Relaxed structures: UO3

In UO3, one U atom in 8 was replaced by Nb, Ta or W. All runs used one cell of 32 atoms, in which the atoms and the lattice relaxed.

Nb substituting for U in UO3 (P212121), 1 in 8, spin-polarized, relaxed in PBEsol:
32
Lattice="-5.1226 5.4605 -0.0097 -5.1431 -5.4784 0.1649 5.0198 -0.1121 7.2567" pbc="T T T"
O -4.778 0.864 0.554
O -4.657 -4.728 0.729
O -5.327 3.576 0.718
O -5.291 -1.96 0.813
U -1.115 2.042 1.403
Nb -6.092 1.999 1.453
O -2.332 0.636 1.799
O -7.557 0.683 1.84
O -2.884 3.293 1.8
O -2.844 -2.089 1.944
U -4.121 4.675 2.216
U -4.074 -0.754 2.313
O -5.296 0.591 2.916
O -0.024 0.581 3
O -0.47 -2.331 3.122
O -5.546 -2.172 3.269
O 2.117 -0.758 4.168
O -3.066 -0.722 4.259
O -2.571 -3.579 4.409
O -2.452 1.921 4.427
U -1.551 -2.184 5.051
U -1.499 3.367 5.092
O -0.42 -0.734 5.446
O 0.288 2.075 5.478
O 0.306 -3.448 5.6
O -5.549 -0.637 5.615
U 1.369 0.59 5.909
U -3.662 0.6 6.075
O -2.765 -0.909 6.717
O 2.26 -0.883 6.655
O -2.197 -3.596 6.856
O -2.132 1.911 6.944

Nb substituting for U in UO3 (P212121), 1 in 8, spin-polarized, relaxed in r2SCAN:
32
Lattice="-5.1788 5.481 -0.0229 -5.2163 -5.515 0.1761 5.0857 -0.1199 7.34" pbc="T T T"
O -4.798 0.866 0.572
O -5.408 3.598 0.678
O -4.701 -4.744 0.76
O -5.421 -1.986 0.83
Nb -6.111 2.028 1.372
U -1.143 2.062 1.375
O -2.314 0.672 1.82
O -2.975 3.324 1.811
O -7.607 0.689 1.916
O -2.948 -2.067 1.969
U -4.17 4.699 2.252
U -4.133 -0.755 2.383
O -5.311 0.572 2.964
O -0.502 -2.34 3.123
O 0.002 0.553 3.053
O -5.652 -2.2 3.316
O 2.138 -0.769 4.219
O -3.109 -0.745 4.33
O -2.576 -3.591 4.44
O -2.443 1.926 4.494
U -1.56 -2.222 5.076
U -1.496 3.366 5.109
O -0.451 -0.795 5.515
O 0.327 2.028 5.525
O 0.339 -3.511 5.67
O -5.654 -0.682 5.66
U 1.395 0.566 5.967
U -3.725 0.566 6.172
O 2.267 -0.884 6.721
O -2.835 -0.915 6.818
O -2.228 -3.644 6.915
O -2.148 1.872 7.068

Ta substituting for U in UO3 (P212121), 1 in 8, spin-polarized, relaxed in PBEsol:
32
Lattice="-5.1141 5.458 -0.0143 -5.1422 -5.4823 0.1728 5.0126 -0.1183 7.2515" pbc="T T T"
O -4.783 0.87 0.548
O -4.652 -4.721 0.734
O -5.303 3.59 0.734
O -5.276 -1.964 0.817
U -1.11 2.034 1.405
Ta -6.111 1.99 1.464
O -2.34 0.626 1.791
O -7.553 0.66 1.847
O -2.862 3.282 1.804
O -2.818 -2.115 1.94
U -4.12 4.662 2.204
U -4.063 -0.769 2.301
O -5.305 0.58 2.899
O -0.039 0.574 2.991
O -0.477 -2.353 3.131
O -5.526 -2.177 3.27
O 2.109 -0.759 4.17
O -3.071 -0.726 4.248
O -2.577 -3.587 4.414
O -2.443 1.917 4.422
U -1.555 -2.193 5.054
U -1.497 3.369 5.085
O -0.429 -0.738 5.443
O 0.286 2.078 5.473
O 0.309 -3.449 5.6
O -5.551 -0.637 5.617
U 1.36 0.588 5.911
U -3.658 0.595 6.07
O -2.77 -0.919 6.712
O 2.247 -0.89 6.657
O -2.195 -3.606 6.859
O -2.125 1.905 6.946

Ta substituting for U in UO3 (P212121), 1 in 8, spin-polarized, relaxed in r2SCAN:
32
Lattice="-5.1724 5.4795 -0.0287 -5.2142 -5.5169 0.189 5.0761 -0.1319 7.3292" pbc="T T T"
O -4.802 0.876 0.572
O -5.388 3.613 0.699
O -4.692 -4.734 0.767
O -5.409 -1.99 0.837
Ta -6.123 2.015 1.389
U -1.138 2.055 1.374
O -2.321 0.667 1.811
O -2.955 3.316 1.809
O -7.595 0.683 1.917
O -2.925 -2.084 1.971
U -4.175 4.68 2.231
U -4.124 -0.77 2.374
O -5.323 0.556 2.945
O -0.013 0.537 3.04
O -0.509 -2.375 3.13
O -5.634 -2.209 3.319
O 2.128 -0.774 4.218
O -3.115 -0.749 4.322
O -2.588 -3.599 4.444
O -2.439 1.921 4.485
U -1.568 -2.235 5.081
U -1.498 3.365 5.098
O -0.461 -0.804 5.511
O 0.319 2.023 5.515
O 0.338 -3.516 5.667
O -5.658 -0.684 5.664
U 1.383 0.558 5.962
U -3.722 0.559 6.166
O 2.251 -0.894 6.72
O -2.839 -0.925 6.812
O -2.228 -3.656 6.915
O -2.145 1.868 7.066

W substituting for U in UO3 (P212121), 1 in 8, relaxed in PBEsol (doubtful):
32
Lattice="-5.2096 5.5192 -0.1684 -5.1236 -5.4366 0.2201 5.1286 -0.3093 7.3373" pbc="T T T"
O -4.902 1.055 0.64
O -5.397 3.766 0.617
O -4.588 -4.598 0.723
O -5.342 -1.872 0.832
W -6.286 2.122 1.225
U -1.116 2.037 1.293
O -2.904 3.319 1.64
O -2.315 0.642 1.724
O -2.817 -2.116 1.841
O -7.363 0.829 1.848
U -4.108 4.718 2.01
U -3.984 -0.79 2.393
O 0.014 0.484 2.947
O -0.521 -2.551 3.071
O -5.525 -2.239 3.299
O -4.931 0.457 3.274
O 2.122 -0.907 4.202
O -2.901 -0.911 4.291
O -2.48 1.81 4.336
O -2.566 -3.701 4.483
U -1.55 3.277 4.965
U -1.478 -2.353 5.114
O -0.369 -0.878 5.51
O 0.254 1.895 5.479
O -5.573 -0.726 5.64
O 0.396 -3.567 5.72
U 1.375 0.464 5.927
U -3.689 0.488 5.993
O -2.771 -0.964 6.743
O 2.273 -0.988 6.685
O -2.141 -3.702 6.898
O -2.09 1.872 6.862

W substituting for U in UO3 (P212121), 1 in 8, relaxed in r2SCAN:
32
Lattice="-5.2585 5.5458 -0.1798 -5.1567 -5.4488 0.2345 5.1679 -0.3317 7.4238" pbc="T T T"
O -5.456 3.802 0.633
O -4.938 1.077 0.659
O -4.625 -4.588 0.752
O -5.405 -1.872 0.847
W -6.323 2.133 1.21
U -1.141 2.067 1.276
O -2.957 3.358 1.648
O -2.306 0.679 1.738
O -2.867 -2.101 1.878
O -7.402 0.867 1.856
U -4.156 4.737 2.044
U -4.002 -0.788 2.45
O 0.03 0.452 3.002
O -0.525 -2.568 3.092
O -5.579 -2.245 3.338
O -4.955 0.453 3.303
O 2.126 -0.937 4.273
O -2.944 -0.935 4.362
O -2.466 1.809 4.385
O -2.55 -3.728 4.514
U -1.561 3.272 4.995
U -1.483 -2.391 5.135
O 0.294 1.862 5.533
O -0.406 -0.933 5.578
O -5.657 -0.744 5.703
O 0.451 -3.619 5.8
U 1.38 0.438 6.003
U -3.726 0.478 6.108
O -2.827 -0.953 6.846
O 2.25 -0.988 6.781
O -2.083 1.878 6.95
O -2.147 -3.725 6.962
